Relaxed structures: Pt4AgTe8

In Pt4AgTe8, one Te atom in 16 (4-fold site) was replaced by P, Cl or Se. All runs used one cell of 26 atoms, in which the atoms and the lattice relaxed.

Pt4AgTe8 (I-4m2), relaxed in r2SCAN (VASP):
{"group": "I-4m2", "cell": {"a": 8.033, "c": 11.363}, "sites": [["Ag", "2a", 0, 0, 0], ["Pt", "8i", 0, 0.2459, 0.3771], ["Te", "8i", 0, 0.2266, 0.6133], ["Te", "8i", 0, 0.2779, 0.1391]]}

Pt4AgTe8 (I-4m2), relaxed in PBEsol (VASP):
{"group": "I-4m2", "cell": {"a": 7.964, "c": 11.267}, "sites": [["Ag", "2a", 0, 0, 0], ["Pt", "8i", 0, 0.2461, 0.377], ["Te", "8i", 0, 0.2274, 0.6137], ["Te", "8i", 0, 0.2777, 0.139]]}

P substituting for Te (4-fold site) in Pt4AgTe8 (I-4m2), 1 in 16, relaxed in r2SCAN (VASP):
26
Lattice="5.6519 -0.0422 5.6519 5.6076 0 -5.6076 -0.0422 11.2608 -0.0422" pbc="T T T"
Te 4.321 6.971 -4.33
Te 4.025 4.043 -1.582
Te 7.171 7.205 -1.559
Pt 6.976 9.844 -1.504
Pt 4.179 1.36 -1.429
Te 6.856 1.257 -1.329
Te 1.278 6.971 -1.286
Te 4.261 9.934 -1.346
Ag 5.594 5.608 -0.014
Ag 0.27 10.967 0.27
Te 4.279 1.257 1.249
Te 6.833 9.967 1.225
Te 1.263 4.371 1.263
Pt 6.971 1.361 1.363
Pt 9.856 4.225 1.397
Pt 1.398 7.116 1.398
Pt 4.104 9.844 1.368
Te 9.696 1.488 1.523
Te 7.168 4.041 1.561
Te 4.049 7.205 1.563
P 1.674 9.555 1.674
Te 7.131 1.488 4.088
Te 4.062 9.741 4.062
Pt 7.005 4.225 4.248
Pt 4.245 7.041 4.245
Te 4.34 4.363 4.34

P substituting for Te (4-fold site) in Pt4AgTe8 (I-4m2), 1 in 16, relaxed in PBEsol (VASP):
26
Lattice="5.6006 -0.0406 5.6006 5.5596 0 -5.5596 -0.0406 11.1646 -0.0406" pbc="T T T"
Te 4.279 6.914 -4.283
Te 3.993 4.006 -1.566
Te 7.109 7.143 -1.54
Pt 6.914 9.766 -1.493
Pt 4.141 1.346 -1.419
Te 6.802 1.256 -1.326
Te 1.276 6.914 -1.28
Te 4.221 9.842 -1.339
Ag 5.546 5.56 -0.013
Ag 0.255 10.884 0.255
Te 4.234 1.256 1.242
Te 6.775 9.874 1.215
Te 1.261 4.334 1.261
Pt 6.911 1.348 1.351
Pt 9.77 4.187 1.383
Pt 1.385 7.056 1.385
Pt 4.067 9.766 1.354
Te 9.614 1.471 1.504
Te 7.105 4.005 1.545
Te 4.019 7.143 1.549
P 1.657 9.478 1.657
Te 4.033 9.664 4.033
Te 7.063 1.471 4.054
Pt 6.943 4.187 4.211
Pt 4.21 6.983 4.21
Te 4.294 4.322 4.294

Cl substituting for Te (4-fold site) in Pt4AgTe8 (I-4m2), 1 in 16, relaxed in r2SCAN (VASP):
26
Lattice="5.6674 0.044 5.6674 5.6921 0 -5.6921 0.0439 11.3167 0.0439" pbc="T T T"
Pt 4.323 4.278 -4.267
Te 4.174 1.57 -4.075
Te 4.134 4.126 -1.558
Te 7.248 7.313 -1.617
Te 1.617 1.57 -1.518
Pt 4.32 1.426 -1.372
Pt 1.425 4.278 -1.369
Te 6.994 1.251 -1.234
Pt 7.119 9.942 -1.212
Te 4.477 10.063 -1.215
Ag 5.724 5.734 0.032
Te 10.043 7.002 1.242
Te 4.458 1.251 1.302
Te 1.304 4.453 1.304
Cl 1.337 9.591 1.337
Pt 7.131 1.382 1.439
Pt 1.358 7.073 1.358
Pt 4.48 9.942 1.427
Te 7.183 10.027 1.491
Te 7.286 4.102 1.594
Te 4.075 7.313 1.555
Te 4.052 9.794 4.052
Pt 4.254 7.098 4.254
Te 4.413 4.419 4.413
Te 6.934 7.002 4.351
Ag 5.647 11.326 5.647

Cl substituting for Te (4-fold site) in Pt4AgTe8 (I-4m2), 1 in 16, relaxed in PBEsol (VASP):
26
Lattice="5.6111 0.0254 5.6111 5.623 0 -5.623 0.0252 11.2265 0.0252" pbc="T T T"
Pt 4.262 4.247 -4.223
Te 4.122 1.555 -4.043
Te 7.146 7.237 -1.598
Te 1.58 1.555 -1.501
Te 4.082 4.086 -1.541
Pt 4.259 1.412 -1.364
Pt 1.4 4.247 -1.361
Te 6.918 1.243 -1.237
Pt 7.015 9.853 -1.233
Te 4.382 9.972 -1.241
Ag 5.655 5.66 0.032
Te 9.914 6.94 1.24
Te 4.386 1.243 1.295
Te 1.292 4.417 1.292
Pt 1.338 7.03 1.338
Pt 7.046 1.353 1.423
Cl 1.383 9.546 1.383
Pt 4.39 9.853 1.392
Te 7.065 9.924 1.442
Te 4.025 7.237 1.523
Te 7.197 4.046 1.574
Te 4.012 9.705 4.012
Pt 4.2 7.028 4.2
Te 4.349 4.369 4.349
Te 6.863 6.94 4.291
Ag 5.616 11.177 5.616

Se substituting for Te (4-fold site) in Pt4AgTe8 (I-4m2), 1 in 16, relaxed in r2SCAN (VASP):
26
Lattice="5.6649 -0.0234 5.6649 5.6407 0 -5.6407 -0.0234 11.3154 -0.0234" pbc="T T T"
Te 4.343 6.974 -4.369
Pt 4.247 4.278 -4.264
Te 4.067 4.08 -1.574
Te 7.198 7.231 -1.572
Pt 4.233 1.387 -1.408
Pt 1.376 4.278 -1.393
Pt 7.01 9.913 -1.421
Te 6.915 1.273 -1.303
Te 1.272 6.974 -1.297
Te 4.319 10.017 -1.321
Ag 5.65 5.638 0.009
Ag 0.115 11.17 0.115
Te 6.879 10.014 1.239
Te 4.338 1.273 1.274
Te 1.278 4.413 1.278
Pt 7.029 1.362 1.388
Pt 1.382 7.08 1.382
Pt 4.22 9.913 1.37
Te 9.746 1.53 1.559
Te 7.217 4.055 1.577
Te 4.069 7.231 1.557
Se 1.617 9.683 1.617
Te 7.2 1.53 4.105
Te 4.082 9.76 4.082
Pt 4.253 7.057 4.253
Te 4.364 4.376 4.364

Se substituting for Te (4-fold site) in Pt4AgTe8 (I-4m2), 1 in 16, relaxed in PBEsol (VASP):
26
Lattice="5.616 -0.0244 5.616 5.5899 0 -5.5899 -0.0244 11.2177 -0.0244" pbc="T T T"
Te 4.297 6.918 -4.324
Pt 4.208 4.239 -4.226
Te 4.032 4.043 -1.558
Te 7.133 7.167 -1.555
Pt 4.195 1.373 -1.395
Pt 1.364 4.239 -1.382
Pt 6.949 9.827 -1.417
Te 6.861 1.268 -1.296
Te 1.266 6.918 -1.293
Te 4.274 9.922 -1.316
Ag 5.6 5.587 0.01
Ag 0.11 11.078 0.11
Te 6.818 9.92 1.229
Te 4.294 1.268 1.271
Te 1.273 4.375 1.273
Pt 6.969 1.349 1.379
Pt 1.369 7.027 1.369
Pt 4.173 9.827 1.359
Te 9.663 1.514 1.545
Te 4.035 7.167 1.543
Te 7.153 4.018 1.563
Se 1.602 9.599 1.602
Te 4.049 9.676 4.049
Te 7.135 1.514 4.073
Pt 4.216 6.995 4.216
Te 4.319 4.331 4.319
